KBSiS4 (I-4)

This crystal was built from LiBSiS4 (I-4) by replacing Li by K.

How was it computed?
The geometry is from r2SCAN (VASP, 520 eV cutoff) under symmetry constraints. Single-point runs followed with the hybrid HSE06 (Quantum ESPRESSO).

Computing times, on virtual CPUs of a shared Intel Xeon server
Method | k-points | One run
r2SCAN (VASP) | 7×7×7 | not given
LAK (VASP) | 7×7×7 | not given
TASK (GPAW) | 7×7×7 | 2.8 min on 2 CPUs
HSE06 (Quantum ESPRESSO) | 4×4×4 | not given
DD-RSH-CAM (VASP) | 4×4×4 | not given
HSE06+BSE (VASP) | 6×6×6 | not given
One run is the wall time to compute the 7-atom cell from scratch, at fixed geometry with those k-points, plus any analysis of its bands, orbitals and charges, which differs between methods. One run of DD-RSH-CAM (VASP) leaves out the run for its permittivity. The time of a method with +BSE in its name includes its semilocal bands and screening, but not the run whose gap it borrows.

The HSE06 k-mesh misses a band edge, which was reached by a step of 0.08 eV along the r2SCAN bands. The formation energy's elemental references include the S8 molecule. A mobility here is the drift mobility that phonons alone allow, with no impurities, defects or alloy disorder; a Hall mobility can be 0.6 to 2 times that. It is from the Boltzmann equation at the r2SCAN geometry, with bands fitted to a separate HSE06 run and spin–orbit coupling added. The phonons and couplings are PBEsol's, as the program for them takes no meta-GGA. The phonons are adjusted to match the speeds of sound and zone-centre vibrations of r2SCAN (VASP), and PBEsol's permittivity is lowered by a rule tuned to measured ones. In tests with r2SCAN the mobility was 0.7 to 1.2 times the highest measured one for the purest crystals (Si, Ge, GaAs and InP). Across 33 crystals this ratio was typically 1.3, as it was with PBEsol, and between 0.8 and 5 in four cases out of five. A change of under about 10% can be numerical. For electrons, two kinds of valley lie so close in energy that HSE06's usual error could change the mobility greatly.

Where are the atoms?
The crystal is tetragonal (I-4). Its primitive cell in fractional coordinates:
a, b, c = 5.961, 5.961, 5.961 Å; α, β, γ = 116.84°, 116.84°, 95.57°
K 0 0 0
B 0.25 0.75 0.5
Si 0.5 0.5 0
S 0.2159 0.6127 0.1136
S 0.3873 0.5009 0.6032
S 0.4991 0.1023 0.8864
S 0.8977 0.7841 0.3968

What does the calculation predict?
Band gap (eV): r2SCAN gives 3.90, HSE06 gives 4.57
Formation energy (eV/atom): r2SCAN gives −0.785
Volume per atom (Å³): r2SCAN gives 22.31
Electron mobility at 300 K (mean over directions), in cm²/(V s): r2SCAN gives 11.7

In r2SCAN the gap is indirect; the valence edge is mainly S p. Excitons were added by the Bethe-Salpeter equation (HSE06+BSE, in VASP), on PBEsol bands moved rigidly to the gap of HSE06. In tests, such excitons' binding energies lay up to 35% above those of published calculations. The ions are held still. In a polar crystal their screening weakens the real binding, at times severalfold if it is well under 1 eV. The equation's k-mesh and limited bands can put its refractive index 5% off, or 10% near the absorption edge. HSE06's gap is often 1 to 3 eV too narrow in a wide-gap crystal, and about 1 eV in a thin film, which puts the excitons too low by as much, and an index up to 15% too high. In HSE06+BSE, the lowest direct exciton's binding energy is 0.53 eV, the lowest bright exciton's energy is 4.20 eV and the mean refractive index at 589 nm is 2.44. The binding energy counts from the smallest direct gap, and that exciton is dark or weak.

What is known of its stability?
At 0 K, r2SCAN finds no imaginary vibration at the zone centre.